Relaxed structures: C2H18CdN2O12S2

Biaxial strain was applied to C2H18CdN2O12S2 in the (001) plane. Positive strain is tensile. The atoms and the rest of the lattice relaxed, so that the only stress is the imposed one.

C2H18CdN2O12S2 (P-1), relaxed in HSE06+D3 (VASP):
{"group": "P-1", "cell": {"a": 6.87, "b": 7.208, "c": 7.349, "alpha": 73.49, "beta": 70.73, "gamma": 78.07}, "sites": [["C", "2i", 0.0463, 0.0809, 0.4145], ["Cd", "1e", 0.5, 0.5, 0], ["H", "2i", 0.074, 0.8085, 0.6309], ["H", "2i", 0.0784, 0.5576, 0.2721], ["H", "2i", 0.0831, 0.9338, 0.1996], ["H", "2i", 0.1466, 0.1517, 0.4545], ["H", "2i", 0.2348, 0.1117, 0.1255], ["H", "2i", 0.2363, 0.5323, 0.391], ["H", "2i", 0.2941, 0.8999, 0.2797], ["H", "2i", 0.3376, 0.8888, 0.7877], ["H", "2i", 0.4535, 0.7615, 0.6303], ["N", "2i", 0.1733, 0.0001, 0.2434], ["O", "2i", 0.1812, 0.4479, 0.6553], ["O", "2i", 0.1833, 0.1049, 0.8057], ["O", "2i", 0.2223, 0.5735, 0.2566], ["O", "2i", 0.3189, 0.3028, 0.9328], ["O", "2i", 0.4318, 0.7692, 0.767], ["O", "2i", 0.4961, 0.7635, 0.386], ["S", "2i", 0.2969, 0.2741, 0.7492]]}

C2H18CdN2O12S2 (P-1), relaxed in r2SCAN+D3(BJ) (our DFT code):
{"group": "P-1", "cell": {"a": 6.872, "b": 7.175, "c": 7.349, "alpha": 73.99, "beta": 70.67, "gamma": 78.04}, "sites": [["C", "2i", 0.0443, 0.0827, 0.4159], ["Cd", "1e", 0.5, 0.5, 0], ["H", "2i", 0.0783, 0.8085, 0.6273], ["H", "2i", 0.0822, 0.5603, 0.271], ["H", "2i", 0.0835, 0.9359, 0.1977], ["H", "2i", 0.1431, 0.155, 0.4565], ["H", "2i", 0.2333, 0.1158, 0.1255], ["H", "2i", 0.2408, 0.5405, 0.3864], ["H", "2i", 0.2942, 0.9031, 0.2771], ["H", "2i", 0.3458, 0.8899, 0.7863], ["H", "2i", 0.4613, 0.7607, 0.6309], ["N", "2i", 0.1728, 0.0032, 0.242], ["O", "2i", 0.1775, 0.4525, 0.6542], ["O", "2i", 0.1827, 0.1056, 0.8057], ["O", "2i", 0.2246, 0.5826, 0.2531], ["O", "2i", 0.3145, 0.3094, 0.9345], ["O", "2i", 0.445, 0.7724, 0.7653], ["O", "2i", 0.4948, 0.759, 0.3869], ["S", "2i", 0.2952, 0.278, 0.7488]]}

C2H18CdN2O12S2 (P-1), -0.8% biaxial strain in the (001) plane, relaxed in HSE06+D3 (VASP):
{"group": "P-1", "cell": {"a": 6.812, "b": 7.162, "c": 7.378, "alpha": 73.63, "beta": 70.79, "gamma": 78.03}, "sites": [["C", "2i", 0.046, 0.0817, 0.4153], ["Cd", "1e", 0.5, 0.5, 0], ["H", "2i", 0.076, 0.8065, 0.6279], ["H", "2i", 0.0778, 0.5561, 0.2743], ["H", "2i", 0.081, 0.9347, 0.2008], ["H", "2i", 0.1478, 0.1522, 0.4552], ["H", "2i", 0.2331, 0.1139, 0.1264], ["H", "2i", 0.2392, 0.5337, 0.39], ["H", "2i", 0.2954, 0.9013, 0.2784], ["H", "2i", 0.3369, 0.89, 0.7867], ["H", "2i", 0.4536, 0.7608, 0.6308], ["N", "2i", 0.1724, 0.0016, 0.2437], ["O", "2i", 0.18, 0.4502, 0.6554], ["O", "2i", 0.1815, 0.1055, 0.8051], ["O", "2i", 0.2231, 0.5732, 0.257], ["O", "2i", 0.318, 0.3038, 0.9319], ["O", "2i", 0.4327, 0.7699, 0.7662], ["O", "2i", 0.4957, 0.763, 0.3857], ["S", "2i", 0.2962, 0.2752, 0.749]]}

C2H18CdN2O12S2 (P-1), -0.8% biaxial strain in the (001) plane, relaxed in rVV10 (our DFT code):
{"group": "P-1", "cell": {"a": 6.896, "b": 7.196, "c": 7.444, "alpha": 73.8, "beta": 70.87, "gamma": 77.95}, "sites": [["C", "2i", 0.0459, 0.0819, 0.4159], ["Cd", "1e", 0.5, 0.5, 0], ["H", "2i", 0.075, 0.8056, 0.6277], ["H", "2i", 0.0798, 0.9327, 0.2017], ["H", "2i", 0.0819, 0.5552, 0.2722], ["H", "2i", 0.1487, 0.1509, 0.4554], ["H", "2i", 0.2316, 0.1135, 0.1261], ["H", "2i", 0.2413, 0.5388, 0.3878], ["H", "2i", 0.2943, 0.8994, 0.2778], ["H", "2i", 0.3435, 0.8925, 0.7831], ["H", "2i", 0.4596, 0.76, 0.6295], ["N", "2i", 0.1718, 0.0006, 0.2433], ["O", "2i", 0.1757, 0.4597, 0.6545], ["O", "2i", 0.1811, 0.1066, 0.8016], ["O", "2i", 0.2244, 0.5805, 0.2546], ["O", "2i", 0.3125, 0.3077, 0.9369], ["O", "2i", 0.444, 0.7737, 0.7629], ["O", "2i", 0.4934, 0.7546, 0.3877], ["S", "2i", 0.2944, 0.2808, 0.7479]]}

C2H18CdN2O12S2 (P-1), +0.8% biaxial strain in the (001) plane, relaxed in HSE06+D3 (VASP):
{"group": "P-1", "cell": {"a": 6.921, "b": 7.277, "c": 7.326, "alpha": 73.14, "beta": 70.7, "gamma": 78.03}, "sites": [["C", "2i", 0.0481, 0.0794, 0.414], ["Cd", "1e", 0.5, 0.5, 0], ["H", "2i", 0.069, 0.8083, 0.633], ["H", "2i", 0.0784, 0.5589, 0.2694], ["H", "2i", 0.0822, 0.9345, 0.1987], ["H", "2i", 0.1493, 0.1469, 0.4546], ["H", "2i", 0.2342, 0.5294, 0.3909], ["H", "2i", 0.2358, 0.1085, 0.1245], ["H", "2i", 0.2917, 0.8973, 0.2802], ["H", "2i", 0.3399, 0.8877, 0.7879], ["H", "2i", 0.452, 0.7615, 0.6296], ["N", "2i", 0.1727, 0.9981, 0.2431], ["O", "2i", 0.1825, 0.444, 0.6547], ["O", "2i", 0.1877, 0.1035, 0.8064], ["O", "2i", 0.2214, 0.5723, 0.2553], ["O", "2i", 0.3198, 0.3013, 0.9336], ["O", "2i", 0.4308, 0.7681, 0.7671], ["O", "2i", 0.4952, 0.7627, 0.3859], ["S", "2i", 0.2988, 0.2726, 0.7494]]}

C2H18CdN2O12S2 (P-1), +0.8% biaxial strain in the (001) plane, relaxed in rVV10 (our DFT code):
{"group": "P-1", "cell": {"a": 7.007, "b": 7.312, "c": 7.391, "alpha": 73.31, "beta": 70.77, "gamma": 77.95}, "sites": [["C", "2i", 0.0483, 0.0793, 0.4143], ["Cd", "1e", 0.5, 0.5, 0], ["H", "2i", 0.0675, 0.8074, 0.633], ["H", "2i", 0.0807, 0.9317, 0.1996], ["H", "2i", 0.0827, 0.5581, 0.2675], ["H", "2i", 0.1507, 0.1451, 0.4545], ["H", "2i", 0.2341, 0.1073, 0.1241], ["H", "2i", 0.2362, 0.5352, 0.3891], ["H", "2i", 0.2906, 0.8944, 0.2791], ["H", "2i", 0.3452, 0.8907, 0.784], ["H", "2i", 0.4576, 0.7615, 0.6281], ["N", "2i", 0.172, 0.9964, 0.2425], ["O", "2i", 0.1778, 0.454, 0.6542], ["O", "2i", 0.1861, 0.1057, 0.8025], ["O", "2i", 0.2231, 0.5801, 0.2531], ["O", "2i", 0.3139, 0.3053, 0.9388], ["O", "2i", 0.4408, 0.7722, 0.7638], ["O", "2i", 0.4937, 0.7545, 0.3872], ["S", "2i", 0.2964, 0.2786, 0.7486]]}

C2H18CdN2O12S2 (P-1), +0.8% biaxial strain in the (001) plane, relaxed in r2SCAN+D3(BJ) (our DFT code):
{"group": "P-1", "cell": {"a": 6.932, "b": 7.231, "c": 7.321, "alpha": 73.62, "beta": 70.62, "gamma": 78.01}, "sites": [["C", "2i", 0.0469, 0.0808, 0.415], ["Cd", "1e", 0.5, 0.5, 0], ["H", "2i", 0.0713, 0.8074, 0.6302], ["H", "2i", 0.0822, 0.935, 0.1977], ["H", "2i", 0.0827, 0.5597, 0.2687], ["H", "2i", 0.1478, 0.1485, 0.4564], ["H", "2i", 0.2345, 0.1112, 0.1244], ["H", "2i", 0.2374, 0.5367, 0.3883], ["H", "2i", 0.2914, 0.8982, 0.278], ["H", "2i", 0.3465, 0.8894, 0.7862], ["H", "2i", 0.4593, 0.7608, 0.6304], ["N", "2i", 0.1726, 0.9997, 0.2418], ["O", "2i", 0.1786, 0.4506, 0.6548], ["O", "2i", 0.1857, 0.1054, 0.8061], ["O", "2i", 0.2237, 0.5804, 0.2533], ["O", "2i", 0.3157, 0.3076, 0.9361], ["O", "2i", 0.4427, 0.7715, 0.7657], ["O", "2i", 0.4949, 0.7579, 0.3869], ["S", "2i", 0.2965, 0.2773, 0.7493]]}

C2H18CdN2O12S2 (P-1), +1.6% biaxial strain in the (001) plane, relaxed in HSE06+D3 (VASP):
{"group": "P-1", "cell": {"a": 6.976, "b": 7.299, "c": 7.335, "alpha": 72.94, "beta": 78.03, "gamma": 70.64}, "sites": [["C", "2i", 0.0494, 0.4136, 0.0785], ["Cd", "1f", 0.5, 0, 0.5], ["H", "2i", 0.0653, 0.6354, 0.8091], ["H", "2i", 0.0794, 0.2673, 0.5607], ["H", "2i", 0.0849, 0.1972, 0.9348], ["H", "2i", 0.1497, 0.4556, 0.1442], ["H", "2i", 0.2324, 0.3911, 0.5289], ["H", "2i", 0.2378, 0.1241, 0.1069], ["H", "2i", 0.2913, 0.281, 0.8965], ["H", "2i", 0.3421, 0.7879, 0.8866], ["H", "2i", 0.4524, 0.6288, 0.7616], ["N", "2i", 0.174, 0.2431, 0.9972], ["O", "2i", 0.1829, 0.6544, 0.4409], ["O", "2i", 0.1909, 0.8068, 0.1025], ["O", "2i", 0.2211, 0.2543, 0.5734], ["O", "2i", 0.3196, 0.9345, 0.3007], ["O", "2i", 0.4316, 0.7669, 0.7677], ["O", "2i", 0.4954, 0.3858, 0.762], ["S", "2i", 0.2995, 0.7497, 0.2716]]}

C2H18CdN2O12S2 (P-1), +1.6% biaxial strain in the (001) plane, relaxed in r2SCAN+D3(BJ) (our DFT code):
{"group": "P-1", "cell": {"a": 6.987, "b": 7.288, "c": 7.295, "alpha": 73.36, "beta": 70.56, "gamma": 78.01}, "sites": [["C", "2i", 0.0484, 0.0795, 0.4144], ["Cd", "1e", 0.5, 0.5, 0], ["H", "2i", 0.0669, 0.8082, 0.6332], ["H", "2i", 0.0835, 0.5607, 0.2665], ["H", "2i", 0.0837, 0.9341, 0.1968], ["H", "2i", 0.149, 0.1452, 0.4566], ["H", "2i", 0.2349, 0.5349, 0.3889], ["H", "2i", 0.2365, 0.108, 0.1235], ["H", "2i", 0.2903, 0.8959, 0.279], ["H", "2i", 0.3473, 0.8885, 0.7867], ["H", "2i", 0.4584, 0.7614, 0.6298], ["N", "2i", 0.1734, 0.9975, 0.2416], ["O", "2i", 0.1794, 0.4482, 0.6547], ["O", "2i", 0.1882, 0.1051, 0.8064], ["O", "2i", 0.2232, 0.5801, 0.2525], ["O", "2i", 0.3163, 0.3064, 0.9371], ["O", "2i", 0.4413, 0.7709, 0.7662], ["O", "2i", 0.4953, 0.7571, 0.3871], ["S", "2i", 0.2973, 0.2766, 0.7495]]}

C2H18CdN2O12S2 (P-1), +1.6% biaxial strain in the (001) plane, other dimensions held, relaxed in HSE06+D3 (VASP):
{"group": "P-1", "cell": {"a": 6.977, "b": 7.335, "c": 7.368, "alpha": 73.26, "beta": 70.46, "gamma": 78.03}, "sites": [["C", "2i", 0.0483, 0.079, 0.4149], ["Cd", "1e", 0.5, 0.5, 0], ["H", "2i", 0.0676, 0.8083, 0.6299], ["H", "2i", 0.0781, 0.5621, 0.2691], ["H", "2i", 0.0796, 0.9384, 0.1983], ["H", "2i", 0.1505, 0.1436, 0.4556], ["H", "2i", 0.2331, 0.5268, 0.3904], ["H", "2i", 0.2334, 0.1094, 0.1251], ["H", "2i", 0.2886, 0.8989, 0.2777], ["H", "2i", 0.342, 0.8841, 0.7888], ["H", "2i", 0.4508, 0.759, 0.6307], ["N", "2i", 0.1705, 0.9998, 0.2429], ["O", "2i", 0.1852, 0.4367, 0.6543], ["O", "2i", 0.1919, 0.0999, 0.8082], ["O", "2i", 0.2208, 0.5723, 0.2557], ["O", "2i", 0.321, 0.3, 0.9325], ["O", "2i", 0.4292, 0.764, 0.768], ["O", "2i", 0.4932, 0.7668, 0.3845], ["S", "2i", 0.3014, 0.2686, 0.7498]]}

C2H18CdN2O12S2 (P-1), +1.6% biaxial strain in the (001) plane, other dimensions held, relaxed in rVV10 (our DFT code):
{"group": "P-1", "cell": {"a": 7.063, "b": 7.371, "c": 7.434, "alpha": 73.15, "beta": 70.57, "gamma": 77.95}, "sites": [["C", "2i", 0.0483, 0.0789, 0.4147], ["Cd", "1e", 0.5, 0.5, 0], ["H", "2i", 0.0663, 0.8077, 0.6312], ["H", "2i", 0.0776, 0.935, 0.2], ["H", "2i", 0.0823, 0.5607, 0.2664], ["H", "2i", 0.1514, 0.1428, 0.4542], ["H", "2i", 0.2321, 0.1075, 0.1244], ["H", "2i", 0.2353, 0.5325, 0.388], ["H", "2i", 0.287, 0.8953, 0.278], ["H", "2i", 0.3484, 0.8876, 0.7848], ["H", "2i", 0.4578, 0.7601, 0.6286], ["N", "2i", 0.1695, 0.9974, 0.2426], ["O", "2i", 0.1807, 0.4478, 0.6533], ["O", "2i", 0.1903, 0.1022, 0.8046], ["O", "2i", 0.2222, 0.5802, 0.2528], ["O", "2i", 0.3162, 0.3039, 0.9372], ["O", "2i", 0.4419, 0.7694, 0.7638], ["O", "2i", 0.4918, 0.7577, 0.3868], ["S", "2i", 0.2992, 0.2752, 0.7487]]}

C2H18CdN2O12S2 (P-1), +1.6% biaxial strain in the (001) plane, other dimensions held, relaxed in r2SCAN+D3(BJ) (our DFT code):
{"group": "P-1", "cell": {"a": 6.987, "b": 7.289, "c": 7.358, "alpha": 73.85, "beta": 70.41, "gamma": 78.02}, "sites": [["C", "2i", 0.0472, 0.0801, 0.4159], ["Cd", "1e", 0.5, 0.5, 0], ["H", "2i", 0.0699, 0.8077, 0.6272], ["H", "2i", 0.079, 0.9378, 0.1975], ["H", "2i", 0.0818, 0.5629, 0.2681], ["H", "2i", 0.1491, 0.145, 0.4571], ["H", "2i", 0.2321, 0.1107, 0.1248], ["H", "2i", 0.2357, 0.5337, 0.3879], ["H", "2i", 0.2879, 0.8988, 0.2757], ["H", "2i", 0.3484, 0.8855, 0.7876], ["H", "2i", 0.4577, 0.7578, 0.6314], ["N", "2i", 0.1702, 0.0004, 0.2414], ["O", "2i", 0.182, 0.4435, 0.655], ["O", "2i", 0.1897, 0.1022, 0.8075], ["O", "2i", 0.2225, 0.5799, 0.2537], ["O", "2i", 0.3181, 0.3057, 0.9351], ["O", "2i", 0.4407, 0.7668, 0.7669], ["O", "2i", 0.4928, 0.7625, 0.3857], ["S", "2i", 0.2995, 0.2733, 0.7498]]}
